Relaxed structures: Cd2Hg2SeS2Te

A uniaxial stress strained Cd2Hg2SeS2Te along [010]. Positive strain is tensile. Indices refer to the conventional cell of the ordered crystal (Pm). The atoms and the rest of the lattice relaxed, so that the only stress is the imposed one.

Cd2Hg2SeS2Te (Pm), relaxed in SG4 (VASP):
{"group": "Pm", "cell": {"a": 7.025, "b": 4.297, "c": 7.459, "beta": 90.09}, "sites": [["Cd", "1a", 0.9861, 0, 0.3411], ["Cd", "1b", 0.0328, 0.5, 0.8264], ["Hg", "1a", 0.4826, 0, 0.6459], ["Hg", "1b", 0.4993, 0.5, 0.1853], ["S", "1a", 0.1207, 0, 0.6599], ["S", "1a", 0.6234, 0, 0.3334], ["Se", "1b", 0.1198, 0.5, 0.1736], ["Te", "1b", 0.6318, 0.5, 0.8343]]}

Cd2Hg2SeS2Te (Pm), relaxed in optB88-vdW (CP2K):
{"group": "Pm", "cell": {"a": 7.222, "b": 4.389, "c": 7.616, "beta": 90.05}, "sites": [["Cd", "1a", 0.9863, 0, 0.3421], ["Cd", "1b", 0.0321, 0.5, 0.8286], ["Hg", "1a", 0.48, 0, 0.6431], ["Hg", "1b", 0.4984, 0.5, 0.185], ["S", "1a", 0.1203, 0, 0.6611], ["S", "1a", 0.6259, 0, 0.3322], ["Se", "1b", 0.1204, 0.5, 0.1752], ["Te", "1b", 0.6333, 0.5, 0.8328]]}

Cd2Hg2SeS2Te (Pm), -2% uniaxial strain along [010], relaxed in r2SCAN (our DFT code):
{"group": "Pm", "cell": {"a": 7.112, "b": 4.256, "c": 7.569, "beta": 90.12}, "sites": [["Cd", "1a", 0.986, 0, 0.3411], ["Cd", "1b", 0.0311, 0.5, 0.8267], ["Hg", "1a", 0.4816, 0, 0.6458], ["Hg", "1b", 0.4978, 0.5, 0.1843], ["S", "1a", 0.1214, 0, 0.6569], ["S", "1a", 0.6253, 0, 0.3372], ["Se", "1b", 0.1208, 0.5, 0.1705], ["Te", "1b", 0.6324, 0.5, 0.8375]]}

Cd2Hg2SeS2Te (Pm), -2% uniaxial strain along [010], relaxed in PBEsol (our DFT code):
{"group": "Pm", "cell": {"a": 7.056, "b": 4.203, "c": 7.516, "beta": 90.13}, "sites": [["Cd", "1a", 0.9859, 0, 0.3405], ["Cd", "1b", 0.0302, 0.5, 0.8257], ["Hg", "1a", 0.4813, 0, 0.6457], ["Hg", "1b", 0.4976, 0.5, 0.186], ["S", "1a", 0.1221, 0, 0.6556], ["S", "1a", 0.6255, 0, 0.3383], ["Se", "1b", 0.1213, 0.5, 0.1689], ["Te", "1b", 0.6328, 0.5, 0.8393]]}

Cd2Hg2SeS2Te (Pm), -1% uniaxial strain along [010], relaxed in r2SCAN (our DFT code):
{"group": "Pm", "cell": {"a": 7.095, "b": 4.3, "c": 7.529, "beta": 90.1}, "sites": [["Cd", "1a", 0.9861, 0, 0.3413], ["Cd", "1b", 0.032, 0.5, 0.827], ["Hg", "1a", 0.4822, 0, 0.6461], ["Hg", "1b", 0.4986, 0.5, 0.1839], ["S", "1a", 0.1208, 0, 0.6591], ["S", "1a", 0.6245, 0, 0.3347], ["Se", "1b", 0.1202, 0.5, 0.1729], ["Te", "1b", 0.6321, 0.5, 0.8349]]}

Cd2Hg2SeS2Te (Pm), -1% uniaxial strain along [010], relaxed in PBEsol (our DFT code):
{"group": "Pm", "cell": {"a": 7.04, "b": 4.246, "c": 7.481, "beta": 90.11}, "sites": [["Cd", "1a", 0.9862, 0, 0.3408], ["Cd", "1b", 0.031, 0.5, 0.8259], ["Hg", "1a", 0.4818, 0, 0.6457], ["Hg", "1b", 0.4983, 0.5, 0.1859], ["S", "1a", 0.1215, 0, 0.6577], ["S", "1a", 0.6248, 0, 0.336], ["Se", "1b", 0.1207, 0.5, 0.1712], ["Te", "1b", 0.6323, 0.5, 0.8368]]}

Cd2Hg2SeS2Te (Pm), +1% uniaxial strain along [010], relaxed in r2SCAN (our DFT code):
{"group": "Pm", "cell": {"a": 7.065, "b": 4.386, "c": 7.452, "beta": 90.06}, "sites": [["Cd", "1a", 0.9864, 0, 0.3424], ["Cd", "1b", 0.0337, 0.5, 0.8281], ["Hg", "1a", 0.483, 0, 0.6456], ["Hg", "1b", 0.4999, 0.5, 0.1831], ["S", "1a", 0.1197, 0, 0.664], ["S", "1a", 0.6233, 0, 0.3294], ["Se", "1b", 0.1191, 0.5, 0.1781], ["Te", "1b", 0.6314, 0.5, 0.8293]]}

Cd2Hg2SeS2Te (Pm), +1% uniaxial strain along [010], relaxed in PBEsol (our DFT code):
{"group": "Pm", "cell": {"a": 7.009, "b": 4.332, "c": 7.408, "beta": 90.08}, "sites": [["Cd", "1a", 0.9866, 0, 0.3416], ["Cd", "1b", 0.0326, 0.5, 0.8267], ["Hg", "1a", 0.4827, 0, 0.6454], ["Hg", "1b", 0.4998, 0.5, 0.1854], ["S", "1a", 0.1204, 0, 0.6623], ["S", "1a", 0.6235, 0, 0.3309], ["Se", "1b", 0.1195, 0.5, 0.176], ["Te", "1b", 0.6314, 0.5, 0.8316]]}

Cd2Hg2SeS2Te (Pm), +2% uniaxial strain along [010], relaxed in r2SCAN (our DFT code):
{"group": "Pm", "cell": {"a": 7.049, "b": 4.43, "c": 7.413, "beta": 90.04}, "sites": [["Cd", "1a", 0.9865, 0, 0.3433], ["Cd", "1b", 0.0345, 0.5, 0.829], ["Hg", "1a", 0.4833, 0, 0.6448], ["Hg", "1b", 0.5004, 0.5, 0.1822], ["S", "1a", 0.1193, 0, 0.6669], ["S", "1a", 0.6228, 0, 0.3264], ["Se", "1b", 0.1186, 0.5, 0.1811], ["Te", "1b", 0.6311, 0.5, 0.8262]]}

Cd2Hg2SeS2Te (Pm), +2% uniaxial strain along [010], relaxed in PBEsol (our DFT code):
{"group": "Pm", "cell": {"a": 6.994, "b": 4.375, "c": 7.369, "beta": 90.05}, "sites": [["Cd", "1a", 0.9868, 0, 0.3425], ["Cd", "1b", 0.0335, 0.5, 0.8277], ["Hg", "1a", 0.483, 0, 0.6448], ["Hg", "1b", 0.5004, 0.5, 0.1846], ["S", "1a", 0.1199, 0, 0.6651], ["S", "1a", 0.6229, 0, 0.328], ["Se", "1b", 0.119, 0.5, 0.179], ["Te", "1b", 0.6311, 0.5, 0.8284]]}

Cd2Hg2SeS2Te (Pm), +2% uniaxial strain along [010], relaxed in SG4 (VASP):
{"group": "Pm", "cell": {"a": 6.993, "b": 4.383, "c": 7.382, "beta": 90.04}, "sites": [["Cd", "1a", 0.9865, 0, 0.3427], ["Cd", "1b", 0.0344, 0.5, 0.828], ["Hg", "1a", 0.4833, 0, 0.6449], ["Hg", "1b", 0.5007, 0.5, 0.1841], ["S", "1a", 0.1196, 0, 0.6653], ["S", "1a", 0.6222, 0, 0.3277], ["Se", "1b", 0.1187, 0.5, 0.1793], ["Te", "1b", 0.6311, 0.5, 0.8281]]}

Cd2Hg2SeS2Te (Pm), +2% uniaxial strain along [010], relaxed in optB88-vdW (CP2K):
{"group": "Pm", "cell": {"a": 7.191, "b": 4.479, "c": 7.531, "beta": 90.0}, "sites": [["Cd", "1a", 0.9865, 0, 0.3438], ["Cd", "1b", 0.0333, 0.5, 0.8307], ["Hg", "1a", 0.48, 0, 0.6417], ["Hg", "1b", 0.5004, 0.5, 0.1833], ["S", "1a", 0.1191, 0, 0.6669], ["S", "1a", 0.6249, 0, 0.3262], ["Se", "1b", 0.1197, 0.5, 0.1813], ["Te", "1b", 0.6326, 0.5, 0.8261]]}

Cd2Hg2SeS2Te (Pm), +2% uniaxial strain along [010], other dimensions held, relaxed in r2SCAN (our DFT code):
{"group": "Pm", "cell": {"a": 7.08, "b": 4.43, "c": 7.491, "beta": 90.08}, "sites": [["Cd", "1a", 0.9874, 0, 0.3428], ["Cd", "1b", 0.0334, 0.5, 0.8278], ["Hg", "1a", 0.4843, 0, 0.6453], ["Hg", "1b", 0.5002, 0.5, 0.1831], ["S", "1a", 0.1197, 0, 0.6648], ["S", "1a", 0.623, 0, 0.329], ["Se", "1b", 0.1184, 0.5, 0.1785], ["Te", "1b", 0.6301, 0.5, 0.8288]]}

Cd2Hg2SeS2Te (Pm), +2% uniaxial strain along [010], other dimensions held, relaxed in PBEsol (our DFT code):
{"group": "Pm", "cell": {"a": 7.025, "b": 4.375, "c": 7.445, "beta": 90.09}, "sites": [["Cd", "1a", 0.9876, 0, 0.342], ["Cd", "1b", 0.0323, 0.5, 0.8267], ["Hg", "1a", 0.4838, 0, 0.6451], ["Hg", "1b", 0.5002, 0.5, 0.1853], ["S", "1a", 0.1203, 0, 0.6632], ["S", "1a", 0.6232, 0, 0.3303], ["Se", "1b", 0.119, 0.5, 0.1766], ["Te", "1b", 0.6302, 0.5, 0.8308]]}
